Relaxed structures: GdIr2Si2

In GdIr2Si2, one Si atom in 10 was replaced by Zn, Ga or As. All runs used one cell of 25 atoms, in which the atoms and the lattice relaxed.

GdIr2Si2 (I4/mmm), spin-polarized, not the ground state, relaxed in HSE06:
{"group": "I4/mmm", "cell": {"a": 4.059, "c": 9.989}, "sites": [["Gd", "2a", 0, 0, 0], ["Ir", "4d", 0, 0.5, 0.25], ["Si", "4e", 0, 0, 0.3764]]}

Zn substituting for Si in GdIr2Si2 (I4/mmm), 1 in 10, spin-polarized, not the ground state, relaxed in PBEsol:
{"group": "I4", "cell": {"a": 9.08, "c": 9.952}, "sites": [["Gd", "2a", 0, 0, 0.2003], ["Gd", "8c", 0.0998, 0.7012, 0.7002], ["Ir", "4b", 0, 0.5, 0.4506], ["Ir", "8c", 0.099, 0.2012, 0.4475], ["Ir", "8c", 0.1012, 0.2015, 0.956], ["Si", "2a", 0, 0, 0.5705], ["Si", "8c", 0.1004, 0.6993, 0.0775], ["Si", "8c", 0.1027, 0.698, 0.3237], ["Zn", "2a", 0, 0, 0.8083]]}

Zn substituting for Si in GdIr2Si2 (I4/mmm), 1 in 10, spin-polarized, not the ground state, relaxed in r2SCAN:
{"group": "I4", "cell": {"a": 9.144, "c": 9.979}, "sites": [["Gd", "2a", 0, 0, 0.1998], ["Gd", "8c", 0.0997, 0.7014, 0.7003], ["Ir", "4b", 0, 0.5, 0.4505], ["Ir", "8c", 0.0989, 0.2011, 0.4475], ["Ir", "8c", 0.1016, 0.2022, 0.9562], ["Si", "2a", 0, 0, 0.5695], ["Si", "8c", 0.1003, 0.6994, 0.0762], ["Si", "8c", 0.1025, 0.6982, 0.3248], ["Zn", "2a", 0, 0, 0.8098]]}

Zn substituting for Si in GdIr2Si2 (I4/mmm), 1 in 10, spin-polarized, not the ground state, relaxed in HSE06:
{"group": "I4", "cell": {"a": 9.12, "c": 9.98}, "sites": [["Gd", "2a", 0, 0, 0.1997], ["Gd", "8c", 0.0997, 0.7009, 0.7001], ["Ir", "4b", 0, 0.5, 0.4506], ["Ir", "8c", 0.0989, 0.2012, 0.4472], ["Ir", "8c", 0.1019, 0.2027, 0.9567], ["Si", "2a", 0, 0, 0.5682], ["Si", "8c", 0.1004, 0.6994, 0.0757], ["Si", "8c", 0.1027, 0.698, 0.3252], ["Zn", "2a", 0, 0, 0.8107]]}

Ga substituting for Si in GdIr2Si2 (I4/mmm), 1 in 10, spin-polarized, not the ground state, relaxed in PBEsol:
{"group": "I4", "cell": {"a": 9.076, "c": 9.975}, "sites": [["Ga", "2a", 0, 0, 0.8137], ["Gd", "2a", 0, 0, 0.2003], ["Gd", "8c", 0.1, 0.6995, 0.6997], ["Ir", "4b", 0, 0.5, 0.4504], ["Ir", "8c", 0.0995, 0.201, 0.4479], ["Ir", "8c", 0.1013, 0.202, 0.955], ["Si", "2a", 0, 0, 0.5703], ["Si", "8c", 0.1004, 0.6993, 0.078], ["Si", "8c", 0.1018, 0.6986, 0.323]]}

Ga substituting for Si in GdIr2Si2 (I4/mmm), 1 in 10, spin-polarized, not the ground state, relaxed in r2SCAN:
{"group": "I4", "cell": {"a": 9.135, "c": 10.008}, "sites": [["Ga", "2a", 0, 0, 0.8151], ["Gd", "2a", 0, 0, 0.2001], ["Gd", "8c", 0.1, 0.6996, 0.6998], ["Ir", "4b", 0, 0.5, 0.4504], ["Ir", "8c", 0.0995, 0.2008, 0.4481], ["Ir", "8c", 0.1015, 0.2024, 0.9549], ["Si", "2a", 0, 0, 0.5695], ["Si", "8c", 0.1003, 0.6995, 0.0768], ["Si", "8c", 0.1016, 0.6987, 0.324]]}

Ga substituting for Si in GdIr2Si2 (I4/mmm), 1 in 10, spin-polarized, not the ground state, relaxed in HSE06:
{"group": "I4", "cell": {"a": 9.107, "c": 10.013}, "sites": [["Ga", "2a", 0, 0, 0.8157], ["Gd", "2a", 0, 0, 0.2], ["Gd", "8c", 0.1, 0.6994, 0.6997], ["Ir", "4b", 0, 0.5, 0.4504], ["Ir", "8c", 0.0994, 0.2008, 0.448], ["Ir", "8c", 0.1016, 0.2026, 0.9552], ["Si", "2a", 0, 0, 0.5688], ["Si", "8c", 0.1004, 0.6994, 0.0761], ["Si", "8c", 0.1017, 0.6986, 0.3247]]}

As substituting for Si in GdIr2Si2 (I4/mmm), 1 in 10, spin-polarized, not the ground state, relaxed in PBEsol:
{"group": "I4", "cell": {"a": 9.052, "c": 9.998}, "sites": [["As", "2a", 0, 0, 0.8112], ["Gd", "2a", 0, 0, 0.2014], ["Gd", "8c", 0.1009, 0.6989, 0.6995], ["Ir", "4b", 0, 0.5, 0.4507], ["Ir", "8c", 0.1003, 0.2004, 0.9539], ["Ir", "8c", 0.1007, 0.2012, 0.4487], ["Si", "2a", 0, 0, 0.5686], ["Si", "8c", 0.1003, 0.6989, 0.08], ["Si", "8c", 0.1005, 0.6988, 0.3223]]}

As substituting for Si in GdIr2Si2 (I4/mmm), 1 in 10, spin-polarized, not the ground state, relaxed in r2SCAN:
{"group": "I4", "cell": {"a": 9.11, "c": 10.033}, "sites": [["As", "2a", 0, 0, 0.8115], ["Gd", "2a", 0, 0, 0.2014], ["Gd", "8c", 0.1011, 0.6988, 0.6994], ["Ir", "4b", 0, 0.5, 0.4506], ["Ir", "8c", 0.1003, 0.2005, 0.9543], ["Ir", "8c", 0.1006, 0.2011, 0.4486], ["Si", "2a", 0, 0, 0.5673], ["Si", "8c", 0.1004, 0.6988, 0.0788], ["Si", "8c", 0.1005, 0.6987, 0.3234]]}

As substituting for Si in GdIr2Si2 (I4/mmm), 1 in 10, spin-polarized, not the ground state, relaxed in HSE06:
{"group": "I4", "cell": {"a": 9.077, "c": 10.037}, "sites": [["As", "2a", 0, 0, 0.8128], ["Gd", "2a", 0, 0, 0.2012], ["Gd", "8c", 0.101, 0.6986, 0.6995], ["Ir", "4b", 0, 0.5, 0.4506], ["Ir", "8c", 0.1002, 0.2003, 0.9537], ["Ir", "8c", 0.1006, 0.2009, 0.4489], ["Si", "2a", 0, 0, 0.5676], ["Si", "8c", 0.1004, 0.6989, 0.324], ["Si", "8c", 0.1004, 0.6988, 0.0782]]}
